Relaxed structures: Sc3Cu2Al

Films of Sc3Cu2Al with (101) faces were cut to different thicknesses. Each has the bulk's composition, and bare surfaces. Indices refer to the conventional cell of the ordered crystal (P4/mmm). On the cubic axes of the simpler crystal in which Al and Cu aren't told apart, (101) is of the type {310}. The in-plane lattice was held at the bulk's, and all atoms relaxed.

Sc3Cu2Al (P4/mmm), relaxed in PBEsol:
{"group": "P4/mmm", "cell": {"a": 3.226, "c": 9.995}, "sites": [["Al", "1d", 0.5, 0.5, 0.5], ["Cu", "2h", 0.5, 0.5, 0.1643], ["Sc", "1a", 0, 0, 0], ["Sc", "2g", 0, 0, 0.3185]]}

The (101) surface of Sc3Cu2Al (P4/mmm), 6.1 Å film, relaxed in r2SCAN:
12
Lattice="10.5523 0 0 0 3.2608 0 0 0 18.1308" pbc="T T F"
Sc 6.442 0 6.616
Cu 1.441 1.63 6.779
Al 4.081 1.63 7.074
Sc 9.696 0 7.573
Cu 7.699 1.63 8.417
Sc 2.187 0 8.658
Sc 5.376 0 9.473
Cu 10.416 1.63 9.714
Sc 8.419 0 10.557
Al 3.482 1.63 11.056
Cu 6.122 1.63 11.352
Sc 1.121 0 11.515

The (101) surface of Sc3Cu2Al (P4/mmm), 6.1 Å film, relaxed in PBEsol:
12
Lattice="10.4999 0 0 0 3.2262 0 0 0 18.1308" pbc="T T F"
Sc 6.405 0 6.627
Cu 1.397 1.613 6.826
Al 4.042 1.613 7.095
Sc 9.636 0 7.577
Cu 7.642 1.613 8.453
Sc 2.176 0 8.688
Sc 5.349 0 9.443
Cu 10.383 1.613 9.678
Sc 8.39 0 10.553
Al 3.483 1.613 11.036
Cu 6.128 1.613 11.304
Sc 1.121 0 11.504

The (101) surface of Sc3Cu2Al (P4/mmm), 9.2 Å film, relaxed in r2SCAN:
18
Lattice="10.5523 0 0 0 3.2608 0 0 0 21.2009" pbc="T T F"
Sc 6.347 0 6.699
Cu 1.305 1.63 6.7
Sc 9.591 0 7.44
Al 4.063 1.63 7.429
Cu 7.647 1.63 8.489
Sc 1.984 0 8.593
Cu 10.459 1.63 9.516
Sc 5.526 0 9.596
Sc 8.559 0 10.6
Al 3.283 1.63 10.6
Sc 1.04 0 11.604
Cu 6.66 1.63 11.685
Sc 4.583 0 12.608
Cu 9.471 1.63 12.712
Sc 7.528 0 13.761
Al 2.503 1.63 13.772
Sc 0.219 0 14.502
Cu 5.262 1.63 14.501

The (101) surface of Sc3Cu2Al (P4/mmm), 9.2 Å film, relaxed in PBEsol:
18
Lattice="10.4999 0 0 0 3.2262 0 0 0 21.2009" pbc="T T F"
Sc 6.325 0 6.736
Cu 1.291 1.613 6.727
Sc 9.547 0 7.447
Al 4.039 1.613 7.473
Cu 7.623 1.613 8.52
Sc 1.955 0 8.62
Cu 10.388 1.613 9.505
Sc 5.502 0 9.605
Sc 8.517 0 10.6
Al 3.267 1.613 10.6
Sc 1.031 0 11.596
Cu 6.646 1.613 11.696
Sc 4.578 0 12.581
Cu 9.411 1.613 12.681
Al 2.494 1.613 13.728
Sc 7.487 0 13.754
Sc 0.209 0 14.465
Cu 5.242 1.613 14.474

The (101) surface of Sc3Cu2Al (P4/mmm), 12.3 Å film, relaxed in r2SCAN:
24
Lattice="10.5523 0 0 0 3.2608 0 0 0 24.2711" pbc="T T F"
Sc 6.504 0 6.648
Cu 1.487 1.63 6.642
Al 4.205 1.63 7.305
Sc 9.74 0 7.434
Cu 7.796 1.63 8.394
Sc 2.152 0 8.549
Cu 10.474 1.63 9.543
Sc 5.557 0 9.558
Sc 8.535 0 10.573
Al 3.379 1.63 10.689
Sc 1.047 0 11.477
Cu 6.341 1.63 11.68
Cu 9.781 1.63 12.591
Sc 4.522 0 12.794
Al 2.19 1.63 13.582
Sc 7.587 0 13.698
Sc 0.013 0 14.713
Cu 5.648 1.63 14.728
Sc 3.418 0 15.722
Cu 8.326 1.63 15.877
Sc 6.382 0 16.837
Al 1.364 1.63 16.966
Sc 9.617 0 17.624
Cu 4.083 1.63 17.63

The (101) surface of Sc3Cu2Al (P4/mmm), 12.3 Å film, relaxed in PBEsol:
24
Lattice="10.4999 0 0 0 3.2262 0 0 0 24.2711" pbc="T T F"
Sc 6.445 0 6.69
Cu 1.423 1.613 6.703
Al 4.15 1.613 7.357
Sc 9.656 0 7.465
Cu 7.72 1.613 8.452
Sc 2.105 0 8.596
Cu 10.406 1.613 9.541
Sc 5.503 0 9.574
Sc 8.483 0 10.59
Al 3.339 1.613 10.705
Sc 1.024 0 11.496
Cu 6.341 1.613 11.664
Cu 9.7 1.613 12.607
Sc 4.518 0 12.775
Al 2.203 1.613 13.566
Sc 7.558 0 13.681
Sc 0.039 0 14.697
Cu 5.635 1.613 14.73
Sc 3.437 0 15.675
Cu 8.321 1.613 15.819
Sc 6.386 0 16.807
Al 1.392 1.613 16.914
Sc 9.597 0 17.581
Cu 4.119 1.613 17.568
